Relaxed structures: Rb2InBiCl6

In Rb2InBiCl6, a fraction x of the Cl atoms was replaced by Br. Every composition used one cell of 10 atoms with 6 of these sites, and the atoms and the lattice relaxed.

Rb2InBiCl6 (R3), relaxed in vdW-DF3-opt1 (Quantum ESPRESSO) (doubtful: it relaxed to a cell whose proportions differ from the given one's by over 8%):
{"group": "R3", "cell": {"a": 7.967, "c": 17.918}, "sites": [["Bi", "3a", 0, 0, 0.2828], ["Cl", "9b", 0.044, 0.7548, 0.3736], ["Cl", "9b", 0.0788, 0.3427, 0.8714], ["In", "3a", 0, 0, 0.7766], ["Rb", "3a", 0, 0, 0.0123], ["Rb", "3a", 0, 0, 0.5214]]}

Rb2InBiCl6 (R3), relaxed in CAM-B3LYP (our DFT code):
{"group": "R3", "cell": {"a": 7.947, "c": 20.355}, "sites": [["Bi", "3a", 0, 0, 0.2882], ["Cl", "9b", 0.0429, 0.623, 0.0376], ["Cl", "9b", 0.0765, 0.3511, 0.8832], ["In", "3a", 0, 0, 0.7805], ["Rb", "3a", 0, 0, 0.5024], ["Rb", "3a", 0, 0, 0.9946]]}

Rb2InBiBrCl5 (P1), relaxed in PBEsol (our DFT code):
10
Lattice="3.9102 2.4136 6.5871 -3.8339 2.36 6.56 -0.0081 -4.5053 6.4818" pbc="T T T"
Rb 0.012 -0.001 0.07
Bi 0.041 0.105 5.65
Cl 1.359 -1.582 7.317
Cl -2.091 -0.336 7.253
Cl 0.709 2.125 7.331
Rb -0.096 0.137 9.919
Br 3.325 0.279 10.556
Cl -1.523 -2.692 10.702
Cl -1.507 2.991 10.825
In 0.066 0.137 15.334

Rb2InBiBrCl5 (P1), relaxed in r2SCAN (our DFT code):
10
Lattice="3.9884 2.477 6.5053 -3.9009 2.4143 6.4755 -0.0105 -4.5939 6.3917" pbc="T T T"
Rb 0.007 -0.002 0.142
Bi 0.046 0.114 5.558
Cl -2.101 -0.298 7.141
Cl 1.339 -1.608 7.215
Cl 0.736 2.126 7.235
Rb -0.096 0.151 9.877
Br 3.38 0.329 10.376
Cl -1.526 -2.741 10.529
Cl -1.524 3.059 10.672
In 0.073 0.157 15.104

Rb2InBiBrCl5 (P1), relaxed in CAM-B3LYP (our DFT code):
10
Lattice="4.0108 2.451 6.8811 -3.894 2.3985 6.8286 0.0128 -4.6102 6.7713" pbc="T T T"
Bi 0.066 0.101 5.927
Cl 1.336 -1.664 7.62
Cl -2.093 -0.236 7.567
Cl 0.831 2.069 7.617
Rb -0.073 0.124 10.269
Br 3.308 0.297 11.129
Cl -1.391 -2.735 11.267
Cl -1.523 2.929 11.353
In 0.082 0.146 15.954
Rb 0.146 0.245 20.423

Rb2InBiBr4Cl2 (P1), relaxed in PBEsol (our DFT code):
10
Lattice="4.0625 2.3546 6.8071 -3.8183 2.4697 6.624 0.2216 -4.6298 6.6495" pbc="T T T"
Bi 0.143 0.047 5.767
Rb -3.761 2.356 6.667
Br 0.754 2.303 7.416
Br 1.64 -1.632 7.531
Cl -1.965 -0.277 7.455
Rb 0.112 0.2 10.173
Br -1.261 -2.933 10.726
Br 3.552 0.079 11.02
Cl -1.374 3.002 11.035
In 0.359 0.168 15.746

Rb2InBiBr4Cl2 (P1), relaxed in r2SCAN (our DFT code):
10
Lattice="4.1391 2.4052 6.805 -3.8602 2.5126 6.6075 0.2314 -4.7228 6.6418" pbc="T T T"
Bi 0.158 0.048 5.751
Rb -3.801 2.403 6.688
Cl -1.972 -0.262 7.427
Br 0.789 2.315 7.397
Br 1.648 -1.668 7.511
Rb 0.123 0.195 10.217
Br -1.222 -3 10.694
Br 3.61 0.116 11.007
Cl -1.381 3.039 11.009
In 0.396 0.17 15.706

Rb2InBiBr4Cl2 (P1), relaxed in CAM-B3LYP (our DFT code):
10
Lattice="4.1371 2.4003 7.1198 -3.9333 2.4944 6.9634 0.1827 -4.736 6.9867" pbc="T T T"
Bi 0.126 0.029 6.087
Cl -2.045 -0.216 7.801
Br 0.875 2.232 7.806
Br 1.52 -1.749 7.88
Rb 0.077 0.195 10.573
Br -1.224 -2.927 11.408
Br 3.472 0.154 11.639
Cl -1.512 2.905 11.679
Rb 0.265 4.779 13.962
In 0.324 0.18 16.442

Rb2InBiBr5Cl (P1), relaxed in PBEsol (our DFT code):
10
Lattice="3.9617 2.4052 6.6798 -4.0827 2.3609 6.7664 -0.0992 -4.651 6.6836" pbc="T T T"
Bi -0.042 0.014 5.801
Rb -0.037 -4.558 6.778
Cl 1.292 -1.627 7.523
Br -2.32 -0.474 7.463
Br 0.642 2.201 7.511
Rb -0.087 0.014 10.178
Br -1.776 -2.895 10.921
Br 3.301 0.135 10.867
Br -1.77 2.942 11.032
In -0.256 0.096 15.736

Rb2InBiBr5Cl (P1), relaxed in r2SCAN (our DFT code):
10
Lattice="4.0338 2.4501 6.6137 -4.1915 2.4194 6.7146 -0.1057 -4.7316 6.618" pbc="T T T"
Bi -0.058 0.021 5.733
Rb -0.041 -4.637 6.776
Br -2.365 -0.435 7.381
Br 0.674 2.212 7.433
Cl 1.254 -1.642 7.453
Rb -0.097 0.03 10.164
Br 3.338 0.164 10.741
Br -1.798 -2.933 10.786
Br -1.857 2.971 10.922
In -0.296 0.115 15.56

Rb2InBiBr5Cl (P1), relaxed in CAM-B3LYP (our DFT code):
10
Lattice="4.059 2.4243 6.998 -4.1822 2.3972 7.0818 -0.0852 -4.768 7.0212" pbc="T T T"
Bi -0.036 -0.007 6.113
Cl 1.241 -1.711 7.827
Br -2.346 -0.365 7.839
Br 0.783 2.135 7.86
Rb -0.089 -0.016 10.564
Br 3.254 0.15 11.51
Br -1.697 -2.929 11.563
Br -1.843 2.828 11.654
Rb -4.205 -2.28 14.045
In -0.231 0.057 16.458

Rb2InBiBr6 (R3), relaxed in vdW-DF3-opt1 (Quantum ESPRESSO) (doubtful: it relaxed to a cell whose proportions differ from the given one's by over 8%):
{"group": "R3", "cell": {"a": 8.278, "c": 19.124}, "sites": [["Bi", "3a", 0, 0, 0.2848], ["Br", "9b", 0.0328, 0.6135, 0.0405], ["Br", "9b", 0.0813, 0.3427, 0.872], ["In", "3a", 0, 0, 0.78], ["Rb", "3a", 0, 0, 0.008], ["Rb", "3a", 0, 0, 0.5179]]}

Rb2InBiBr6 (R3), relaxed in CAM-B3LYP (our DFT code):
{"group": "R3", "cell": {"a": 8.314, "c": 21.354}, "sites": [["Bi", "3a", 0, 0, 0.711], ["Br", "9b", 0.0185, 0.4124, 0.451], ["Br", "9b", 0.0841, 0.7147, 0.2948], ["In", "3a", 0, 0, 0.2187], ["Rb", "3a", 0, 0, 0.0062], ["Rb", "3a", 0, 0, 0.4986]]}
